Relaxed structures: HfMoN2

In HfMoN2, every Mo atom was replaced by Ti, Cr, Ta or W. Each began in the structure of HfMoN2, and the atoms and the lattice relaxed within its symmetry.

HfTiN2 (P-6m2), spin-polarized, relaxed in PBEsol (VASP):
{"group": "P-6m2", "cell": {"a": 2.978, "c": 5.548}, "sites": [["Hf", "1a", 0, 0, 0], ["N", "2i", "2/3", "1/3", 0.26], ["Ti", "1b", 0, 0, 0.5]]}

HfCrN2 (P-6m2), relaxed in PBEsol (VASP):
{"group": "P-6m2", "cell": {"a": 2.862, "c": 5.505}, "sites": [["Cr", "1b", 0, 0, 0.5], ["Hf", "1a", 0, 0, 0], ["N", "2i", "2/3", "1/3", 0.2797]]}

HfTaN2 (P-6m2), relaxed in PBEsol (VASP):
{"group": "P-6m2", "cell": {"a": 2.984, "c": 5.752}, "sites": [["Hf", "1a", 0, 0, 0], ["N", "2i", "2/3", "1/3", 0.2587], ["Ta", "1b", 0, 0, 0.5]]}

HfTaN2 (P-6m2), held on the lattice of HfMoN2, relaxed in PBEsol (VASP):
{"group": "P-6m2", "cell": {"a": 2.928, "c": 5.766}, "sites": [["Hf", "1a", 0, 0, 0], ["N", "2i", "2/3", "1/3", 0.2585], ["Ta", "1b", 0, 0, 0.5]]}
